Relaxed structures: Ag3Al5

Biaxial strain was applied to Ag3Al5 in the (001) plane. Positive strain is tensile. The atoms and the rest of the lattice relaxed, so that the only stress is the imposed one.

Ag3Al5 (P4/mmm), unstable to distortion according to a learned potential, relaxed in PBEsol (GPAW):
{"group": "P4/mmm", "cell": {"a": 4.048, "c": 8.029}, "sites": [["Ag", "1b", 0, 0, 0.5], ["Ag", "1c", 0.5, 0.5, 0], ["Ag", "1d", 0.5, 0.5, 0.5], ["Al", "1a", 0, 0, 0], ["Al", "4i", 0, 0.5, 0.2528]]}

Ag3Al5 (P4/mmm), +1% biaxial strain in the (001) plane, relaxed in r2SCAN (VASP):
{"group": "P4/mmm", "cell": {"a": 4.089, "c": 8.025}, "sites": [["Ag", "1b", 0, 0, 0.5], ["Ag", "1c", 0.5, 0.5, 0], ["Ag", "1d", 0.5, 0.5, 0.5], ["Al", "1a", 0, 0, 0], ["Al", "4i", 0, 0.5, 0.2511]]}

Ag3Al5 (P4/mmm), +1% biaxial strain in the (001) plane, relaxed in PBEsol (GPAW):
{"group": "P4/mmm", "cell": {"a": 4.088, "c": 7.967}, "sites": [["Ag", "1b", 0, 0, 0.5], ["Ag", "1c", 0.5, 0.5, 0], ["Ag", "1d", 0.5, 0.5, 0.5], ["Al", "1a", 0, 0, 0], ["Al", "4i", 0, 0.5, 0.2535]]}

Ag3Al5 (P4/mmm), +2% biaxial strain in the (001) plane, relaxed in r2SCAN (VASP):
{"group": "P4/mmm", "cell": {"a": 4.129, "c": 7.959}, "sites": [["Ag", "1b", 0, 0, 0.5], ["Ag", "1c", 0.5, 0.5, 0], ["Ag", "1d", 0.5, 0.5, 0.5], ["Al", "1a", 0, 0, 0], ["Al", "4i", 0, 0.5, 0.2519]]}

Ag3Al5 (P4/mmm), +2% biaxial strain in the (001) plane, relaxed in PBEsol (GPAW):
{"group": "P4/mmm", "cell": {"a": 4.129, "c": 7.9}, "sites": [["Ag", "1b", 0, 0, 0.5], ["Ag", "1c", 0.5, 0.5, 0], ["Ag", "1d", 0.5, 0.5, 0.5], ["Al", "1a", 0, 0, 0], ["Al", "4i", 0, 0.5, 0.2544]]}

Ag3Al5 (P4/mmm), +3% biaxial strain in the (001) plane, relaxed in r2SCAN (VASP):
{"group": "P4/mmm", "cell": {"a": 4.169, "c": 7.887}, "sites": [["Ag", "1b", 0, 0, 0.5], ["Ag", "1c", 0.5, 0.5, 0], ["Ag", "1d", 0.5, 0.5, 0.5], ["Al", "1a", 0, 0, 0], ["Al", "4i", 0, 0.5, 0.2527]]}

Ag3Al5 (P4/mmm), +3% biaxial strain in the (001) plane, relaxed in PBEsol (GPAW):
{"group": "P4/mmm", "cell": {"a": 4.169, "c": 7.831}, "sites": [["Ag", "1b", 0, 0, 0.5], ["Ag", "1c", 0.5, 0.5, 0], ["Ag", "1d", 0.5, 0.5, 0.5], ["Al", "1a", 0, 0, 0], ["Al", "4i", 0, 0.5, 0.2552]]}

Ag3Al5 (P4/mmm), +3% biaxial strain in the (001) plane, other dimensions held, relaxed in r2SCAN (VASP):
{"group": "P4/mmm", "cell": {"a": 4.169, "c": 8.078}, "sites": [["Ag", "1b", 0, 0, 0.5], ["Ag", "1c", 0.5, 0.5, 0], ["Ag", "1d", 0.5, 0.5, 0.5], ["Al", "1a", 0, 0, 0], ["Al", "4i", 0, 0.5, 0.2519]]}

Ag3Al5 (P4/mmm), +3% biaxial strain in the (001) plane, other dimensions held, relaxed in PBEsol (GPAW):
{"group": "P4/mmm", "cell": {"a": 4.169, "c": 8.029}, "sites": [["Ag", "1b", 0, 0, 0.5], ["Ag", "1c", 0.5, 0.5, 0], ["Ag", "1d", 0.5, 0.5, 0.5], ["Al", "1a", 0, 0, 0], ["Al", "4i", 0, 0.5, 0.2547]]}
